Relaxed structures: SrTa2O6

In SrTa2O6, one Sr atom in 4 was replaced by Ca, Ag or In. All runs used one cell of 36 atoms, in which the atoms and the lattice relaxed.

SrTa2O6 (Pnma), relaxed in HISS:
{"group": "Pnma", "cell": {"a": 11.01, "b": 7.607, "c": 5.61}, "sites": [["O", "4c", 0.13, 0.75, 0.6341], ["O", "4c", 0.1455, 0.25, 0.4682], ["O", "8d", 0.0227, 0.5324, 0.283], ["O", "8d", 0.2149, 0.0479, 0.8555], ["Sr", "4c", 0.0394, 0.25, 0.0375], ["Ta", "8d", 0.1421, 0.5036, 0.5368]]}

Ca substituting for Sr in SrTa2O6 (Pnma), 1 in 4, relaxed in HSE06:
36
Lattice="-0.0053 0 -5.5661 0 -7.6044 0 -11.0687 0 -0.0105" pbc="T T T"
Ta -3.969 -7.589 -5.367
O -7.095 -5.703 -5.399
Sr -0.454 -5.703 -5.354
Ta -3.969 -3.817 -5.367
O -4.13 -5.703 -4.822
O -8.685 -3.424 -4.782
O -8.685 -0.378 -4.782
O -5.789 -3.496 -4.336
O -5.789 -0.307 -4.336
O -0.27 -3.549 -4.001
O -0.27 -0.253 -4.001
O -9.644 -5.703 -3.574
O -3.187 -3.397 -3.564
O -3.187 -0.405 -3.564
Ta -9.501 -7.569 -2.984
Sr -5.965 -5.703 -2.991
O -1.638 -5.703 -2.972
Ta -9.501 -3.838 -2.984
Ta -1.587 -3.766 -2.587
O -9.47 -1.901 -2.614
Ta -1.587 -0.036 -2.587
Ca -5.096 -1.901 -2.53
O -7.924 -7.222 -1.985
O -7.924 -4.185 -1.985
O -1.427 -1.901 -2.011
O -10.821 -7.346 -1.576
O -10.821 -4.061 -1.576
O -5.27 -7.393 -1.24
O -5.27 -4.014 -1.24
O -2.373 -7.23 -0.784
O -2.373 -4.177 -0.784
O -6.939 -1.901 -0.829
Ta -7.091 -3.757 -0.202
Sr -10.631 -1.901 -0.219
O -3.909 -1.901 -0.25
Ta -7.091 -0.045 -0.202

Ca substituting for Sr in SrTa2O6 (Pnma), 1 in 4, relaxed in PBEsol:
36
Lattice="-0.0061 0 -5.5248 0 -7.5899 0 -11.0497 0 -0.012" pbc="T T T"
Ta -3.966 -7.574 -5.317
O -7.088 -5.692 -5.349
Sr -0.467 -5.692 -5.305
Ta -3.966 -3.811 -5.317
O -4.133 -5.692 -4.751
O -8.684 -3.395 -4.771
O -8.684 -0.4 -4.771
O -5.786 -3.472 -4.29
O -5.786 -0.323 -4.29
O -0.277 -3.528 -3.984
O -0.277 -0.267 -3.984
O -9.637 -5.692 -3.586
O -3.199 -3.364 -3.513
O -3.199 -0.431 -3.513
Ta -9.487 -7.552 -2.973
Sr -5.971 -5.692 -2.977
O -1.647 -5.692 -2.964
Ta -9.487 -3.833 -2.973
Ta -1.585 -3.757 -2.559
O -9.447 -1.897 -2.583
Ta -1.585 -0.038 -2.559
Ca -5.066 -1.897 -2.505
O -7.897 -7.187 -1.994
O -7.897 -4.198 -1.994
O -1.415 -1.897 -1.96
O -10.798 -7.318 -1.554
O -10.798 -4.067 -1.554
O -5.254 -7.364 -1.243
O -5.254 -4.021 -1.243
O -6.911 -1.897 -0.864
O -2.356 -7.194 -0.754
O -2.356 -4.19 -0.754
O -3.895 -1.897 -0.267
Ta -7.074 -3.747 -0.21
Sr -10.6 -1.897 -0.229
Ta -7.074 -0.048 -0.21

Ca substituting for Sr in SrTa2O6 (Pnma), 1 in 4, relaxed in r2SCAN:
36
Lattice="-0.0065 0 -5.5609 0 -7.6066 0 -11.0632 0 -0.0129" pbc="T T T"
Ta -3.965 -7.591 -5.359
O -7.097 -5.705 -5.395
Ta -3.965 -3.819 -5.359
Sr -0.456 -5.705 -5.349
O -4.13 -5.705 -4.798
O -8.694 -3.415 -4.798
O -8.694 -0.388 -4.798
O -5.797 -3.485 -4.328
O -5.797 -0.318 -4.328
O -0.282 -3.542 -3.999
O -0.282 -0.262 -3.999
O -9.64 -5.705 -3.593
O -3.203 -3.384 -3.541
O -3.203 -0.419 -3.541
Ta -9.493 -7.569 -2.986
Sr -5.965 -5.705 -2.988
O -1.65 -5.705 -2.971
Ta -9.493 -3.841 -2.986
Ta -1.593 -3.764 -2.582
O -9.458 -1.902 -2.613
Ta -1.593 -0.039 -2.582
Ca -5.084 -1.902 -2.533
O -7.908 -7.214 -2.002
O -7.908 -4.195 -2.002
O -1.426 -1.902 -1.99
O -10.807 -7.34 -1.575
O -10.807 -4.07 -1.575
O -5.257 -7.388 -1.242
O -5.257 -4.022 -1.242
O -6.93 -1.902 -0.855
O -2.359 -7.223 -0.765
O -2.359 -4.187 -0.765
O -3.897 -1.902 -0.253
Ta -7.089 -3.755 -0.206
Sr -10.624 -1.902 -0.222
Ta -7.089 -0.049 -0.206

Ca substituting for Sr in SrTa2O6 (Pnma), 1 in 4, relaxed in HISS:
36
Lattice="-0.0053 0 -5.55 0 -7.5782 0 -11.0264 0 -0.0106" pbc="T T T"
O -7.07 -5.684 -5.375
Ta -3.956 -7.567 -5.342
Sr -0.452 -5.684 -5.34
Ta -3.956 -3.801 -5.342
O -4.112 -5.684 -4.813
O -8.651 -3.411 -4.766
O -8.651 -0.378 -4.766
O -5.761 -3.486 -4.328
O -5.761 -0.303 -4.328
O -0.262 -3.538 -3.984
O -0.262 -0.251 -3.984
O -9.604 -5.684 -3.557
O -3.172 -3.386 -3.556
O -3.172 -0.403 -3.556
Ta -9.466 -7.547 -2.986
Sr -5.943 -5.684 -2.982
O -1.633 -5.684 -2.972
Ta -9.466 -3.821 -2.986
Ta -1.58 -3.757 -2.569
O -9.431 -1.895 -2.596
Ta -1.58 -0.032 -2.569
Ca -5.076 -1.895 -2.529
O -7.895 -7.196 -1.978
O -7.895 -4.171 -1.978
O -1.423 -1.895 -2.012
O -10.785 -7.322 -1.575
O -10.785 -4.045 -1.575
O -5.256 -7.368 -1.232
O -5.256 -3.999 -1.232
O -2.365 -7.204 -0.783
O -2.365 -4.163 -0.783
O -6.916 -1.895 -0.82
O -3.893 -1.895 -0.256
Ta -7.064 -3.748 -0.212
Sr -10.59 -1.895 -0.217
Ta -7.064 -0.041 -0.212

Ag substituting for Sr in SrTa2O6 (Pnma), 1 in 4, spin-polarized, relaxed in HSE06:
36
Lattice="0.0161 0 -5.5665 0 -7.5971 0 -11.1866 0 0.0319" pbc="T T T"
Sr -0.442 -5.698 -5.351
Ta -3.962 -3.795 -5.395
Ta -3.962 -0.003 -5.395
O -7.087 -5.698 -5.317
O -4.219 -5.698 -4.893
O -8.739 -3.455 -4.71
O -8.739 -0.343 -4.71
O -5.813 -3.465 -4.27
O -5.813 -0.334 -4.27
O -0.214 -3.537 -3.992
O -0.214 -0.261 -3.992
O -3.106 -3.504 -3.632
O -3.106 -0.294 -3.632
O -9.738 -5.698 -3.516
Ta -9.606 -7.557 -2.927
Sr -5.942 -5.698 -2.95
O -1.538 -5.698 -2.939
Ta -9.606 -3.838 -2.927
Ag -5.619 -1.899 -2.79
Ta -1.569 -3.759 -2.592
O -9.532 -1.899 -2.564
Ta -1.569 -0.04 -2.592
O -1.401 -1.899 -2.005
O -8.018 -7.191 -1.908
O -8.018 -4.205 -1.908
O -10.905 -7.347 -1.509
O -10.905 -4.049 -1.509
O -5.376 -7.48 -1.22
O -5.376 -3.916 -1.22
O -2.412 -7.214 -0.819
O -2.412 -4.182 -0.819
O -7.133 -1.899 -0.702
Ta -7.194 -3.761 -0.176
Sr -10.697 -1.899 -0.169
Ta -7.194 -0.037 -0.176
O -3.891 -1.899 -0.126

Ag substituting for Sr in SrTa2O6 (Pnma), 1 in 4, spin-polarized, relaxed in PBEsol:
36
Lattice="0.0154 0 -5.5271 0 -7.5906 0 -11.155 0 0.0305" pbc="T T T"
O -7.075 -5.693 -5.292
Sr -0.452 -5.693 -5.3
Ta -3.95 -3.788 -5.339
Ta -3.95 -0.007 -5.339
O -4.218 -5.693 -4.84
O -8.734 -3.429 -4.705
O -8.734 -0.366 -4.705
O -5.804 -3.469 -4.243
O -5.804 -0.327 -4.243
O -0.225 -3.521 -3.973
O -0.225 -0.275 -3.973
O -3.124 -3.476 -3.571
O -3.124 -0.32 -3.571
O -9.719 -5.693 -3.528
Ta -9.578 -7.549 -2.915
Sr -5.952 -5.693 -2.933
O -1.548 -5.693 -2.927
Ta -9.578 -3.837 -2.915
Ag -5.584 -1.898 -2.737
Ta -1.564 -3.753 -2.558
Ta -1.564 -0.042 -2.558
O -9.499 -1.898 -2.535
O -1.388 -1.898 -1.952
O -7.975 -7.161 -1.929
O -7.975 -4.225 -1.929
O -10.868 -7.325 -1.486
O -10.868 -4.061 -1.486
O -5.347 -7.472 -1.231
O -5.347 -3.913 -1.231
O -2.383 -7.188 -0.779
O -2.383 -4.198 -0.779
O -7.106 -1.898 -0.746
Ta -7.17 -3.752 -0.184
Sr -10.658 -1.898 -0.175
Ta -7.17 -0.044 -0.184
O -3.866 -1.898 -0.147

Ag substituting for Sr in SrTa2O6 (Pnma), 1 in 4, spin-polarized, relaxed in r2SCAN:
36
Lattice="0.0157 0 -5.5622 0 -7.6047 0 -11.1628 0 0.0312" pbc="T T T"
Ta -3.95 -3.796 -5.38
Ta -3.95 -0.006 -5.38
O -7.078 -5.704 -5.329
Sr -0.442 -5.704 -5.344
O -4.209 -5.704 -4.881
O -8.74 -3.449 -4.731
O -8.74 -0.353 -4.731
O -5.811 -3.473 -4.276
O -5.811 -0.33 -4.276
O -0.231 -3.534 -3.989
O -0.231 -0.268 -3.989
O -3.131 -3.487 -3.598
O -3.131 -0.315 -3.598
O -9.717 -5.704 -3.535
Ta -9.58 -7.563 -2.929
Sr -5.939 -5.704 -2.945
O -1.558 -5.704 -2.938
Ta -9.58 -3.844 -2.929
Ag -5.571 -1.901 -2.755
Ta -1.575 -3.76 -2.582
O -9.504 -1.901 -2.565
Ta -1.575 -0.042 -2.582
O -1.399 -1.901 -1.982
O -7.981 -7.19 -1.933
O -7.981 -4.217 -1.933
O -10.872 -7.345 -1.507
O -10.872 -4.062 -1.507
O -5.347 -7.488 -1.229
O -5.347 -3.919 -1.229
O -2.386 -7.214 -0.79
O -2.386 -4.193 -0.79
O -7.112 -1.901 -0.728
Ta -7.181 -3.759 -0.179
Sr -10.679 -1.901 -0.168
Ta -7.181 -0.043 -0.179
O -3.871 -1.901 -0.141

Ag substituting for Sr in SrTa2O6 (Pnma), 1 in 4, spin-polarized, relaxed in HISS:
36
Lattice="0.0152 0 -5.5389 0 -7.5687 0 -11.1427 0 0.0302" pbc="T T T"
Ta -3.948 -3.777 -5.358
Ta -3.948 -0.007 -5.358
O -7.057 -5.676 -5.289
Sr -0.442 -5.676 -5.326
O -4.209 -5.676 -4.875
O -8.704 -3.438 -4.688
O -8.704 -0.346 -4.688
O -5.788 -3.434 -4.248
O -5.788 -0.35 -4.248
O -0.21 -3.524 -3.97
O -0.21 -0.26 -3.97
O -3.1 -3.486 -3.609
O -3.1 -0.298 -3.609
O -9.698 -5.676 -3.498
Ta -9.568 -7.532 -2.923
Sr -5.922 -5.676 -2.932
O -1.539 -5.676 -2.937
Ta -9.568 -3.821 -2.923
Ag -5.59 -1.892 -2.772
Ta -1.563 -3.747 -2.57
Ta -1.563 -0.037 -2.57
O -9.493 -1.892 -2.542
O -1.399 -1.892 -1.998
O -7.985 -7.162 -1.902
O -7.985 -4.191 -1.902
O -10.87 -7.319 -1.507
O -10.87 -4.034 -1.507
O -5.358 -7.467 -1.216
O -5.358 -3.886 -1.216
O -2.403 -7.183 -0.811
O -2.403 -4.17 -0.811
O -7.111 -1.892 -0.711
Ta -7.161 -3.747 -0.183
Sr -10.655 -1.892 -0.167
Ta -7.161 -0.037 -0.183
O -3.865 -1.892 -0.142

In substituting for Sr in SrTa2O6 (Pnma), 1 in 4, spin-polarized, relaxed in HSE06:
36
Lattice="-0.001 0 -5.5904 0 -7.6157 0 -11.1076 0 -0.0021" pbc="T T T"
Ta -3.967 -7.604 -5.4
O -7.13 -5.712 -5.4
Sr -0.452 -5.712 -5.375
Ta -3.967 -3.82 -5.4
O -4.159 -5.712 -4.87
O -8.701 -3.427 -4.781
O -8.701 -0.381 -4.781
O -5.813 -3.516 -4.349
O -5.813 -0.292 -4.349
O -0.24 -3.556 -4.012
O -0.24 -0.251 -4.012
O -9.658 -5.712 -3.571
O -3.131 -3.465 -3.632
O -3.131 -0.343 -3.632
Ta -9.534 -7.58 -2.98
Sr -5.962 -5.712 -2.998
O -1.586 -5.712 -2.961
Ta -9.534 -3.844 -2.98
Ta -1.577 -3.771 -2.602
O -9.484 -1.904 -2.614
In -5.365 -1.904 -2.557
Ta -1.577 -0.037 -2.602
O -7.952 -7.231 -1.972
O -7.952 -4.193 -1.972
O -1.413 -1.904 -2.029
O -10.841 -7.362 -1.566
O -10.841 -4.062 -1.566
O -5.313 -7.405 -1.236
O -5.313 -4.018 -1.236
O -2.391 -7.245 -0.811
O -2.391 -4.179 -0.811
O -6.978 -1.904 -0.83
Ta -7.131 -3.78 -0.191
Sr -10.659 -1.904 -0.208
O -3.93 -1.904 -0.192
Ta -7.131 -0.028 -0.191

In substituting for Sr in SrTa2O6 (Pnma), 1 in 4, spin-polarized, relaxed in PBEsol (doubtful):
36
Lattice="0.0017 0 -5.5469 0 -7.5977 0 -11.0739 0 0.0033" pbc="T T T"
Ta -3.956 -7.585 -5.34
O -7.108 -5.698 -5.346
Sr -0.461 -5.698 -5.322
Ta -3.956 -3.812 -5.34
O -4.145 -5.698 -4.799
O -8.689 -3.396 -4.758
O -8.689 -0.403 -4.758
O -5.784 -3.494 -4.303
O -5.784 -0.305 -4.303
O -0.254 -3.532 -3.992
O -0.254 -0.267 -3.992
O -9.645 -5.698 -3.576
O -3.158 -3.398 -3.562
O -3.158 -0.401 -3.562
Ta -9.506 -7.561 -2.963
Sr -5.966 -5.698 -2.977
O -1.613 -5.698 -2.964
Ta -9.506 -3.836 -2.963
Ta -1.572 -3.76 -2.567
O -9.454 -1.899 -2.569
Ta -1.572 -0.039 -2.567
In -5.224 -1.899 -2.532
O -7.915 -7.186 -1.974
O -7.915 -4.21 -1.974
O -1.401 -1.899 -1.969
O -10.81 -7.326 -1.538
O -10.81 -4.07 -1.538
O -5.286 -7.391 -1.239
O -5.286 -4.006 -1.239
O -6.957 -1.899 -0.853
O -2.366 -7.202 -0.774
O -2.366 -4.195 -0.774
O -3.909 -1.899 -0.253
Ta -7.106 -3.762 -0.198
Sr -10.614 -1.899 -0.21
Ta -7.106 -0.037 -0.198

In substituting for Sr in SrTa2O6 (Pnma), 1 in 4, spin-polarized, relaxed in r2SCAN:
36
Lattice="-0.001 0 -5.5843 0 -7.6144 0 -11.0895 0 -0.0021" pbc="T T T"
Ta -3.955 -7.6 -5.39
O -7.121 -5.711 -5.392
Sr -0.45 -5.711 -5.37
Ta -3.955 -3.821 -5.39
O -4.148 -5.711 -4.837
O -8.703 -3.416 -4.796
O -8.703 -0.391 -4.796
O -5.812 -3.499 -4.338
O -5.812 -0.308 -4.338
O -0.256 -3.546 -4.01
O -0.256 -0.261 -4.01
O -9.647 -5.711 -3.591
O -3.159 -3.44 -3.595
O -3.159 -0.367 -3.595
Ta -9.514 -7.577 -2.982
Sr -5.957 -5.711 -2.993
O -1.605 -5.711 -2.965
Ta -9.514 -3.845 -2.982
Ta -1.583 -3.767 -2.596
O -9.462 -1.904 -2.61
In -5.313 -1.904 -2.583
Ta -1.583 -0.04 -2.596
O -7.925 -7.218 -1.988
O -7.925 -4.204 -1.988
O -1.413 -1.904 -2.003
O -10.816 -7.35 -1.565
O -10.816 -4.072 -1.565
O -5.29 -7.395 -1.233
O -5.29 -4.027 -1.233
O -6.96 -1.904 -0.852
O -2.368 -7.232 -0.787
O -2.368 -4.189 -0.787
Ta -7.12 -3.773 -0.196
Sr -10.641 -1.904 -0.209
O -3.908 -1.904 -0.198
Ta -7.12 -0.034 -0.196
